Relaxed structures: RuSi

A uniaxial stress strained RuSi along [001]. Positive strain is tensile. The atoms and the rest of the lattice relaxed, so that the only stress is the imposed one.

RuSi (P213), -0.75% uniaxial strain along [001], relaxed in PBE (GPAW):
{"group": "P2_12_12_1", "cell": {"a": 4.704, "b": 4.752, "c": 4.753}, "sites": [["Ru", "4a", 0.1305, 0.1292, 0.1309], ["Si", "4a", 0.1608, 0.3374, 0.6633]]}

RuSi (P213), +0.75% uniaxial strain along [001], relaxed in PBE (GPAW):
{"group": "P2_12_12_1", "cell": {"a": 4.726, "b": 4.727, "c": 4.775}, "sites": [["Ru", "4a", 0.1308, 0.129, 0.1295], ["Si", "4a", 0.162, 0.3387, 0.6639]]}

RuSi (P213), +1.5% uniaxial strain along [001], relaxed in PBE (GPAW):
{"group": "P2_12_12_1", "cell": {"a": 4.714, "b": 4.716, "c": 4.811}, "sites": [["Ru", "4a", 0.1315, 0.128, 0.1291], ["Si", "4a", 0.1618, 0.3399, 0.6655]]}

RuSi (P213), +1.5% uniaxial strain along [001], other dimensions held, relaxed in PBE (GPAW):
{"group": "P2_12_12_1", "cell": {"a": 4.74, "b": 4.74, "c": 4.811}, "sites": [["Ru", "4a", 0.1303, 0.1276, 0.1284], ["Si", "4a", 0.1624, 0.339, 0.6653]]}
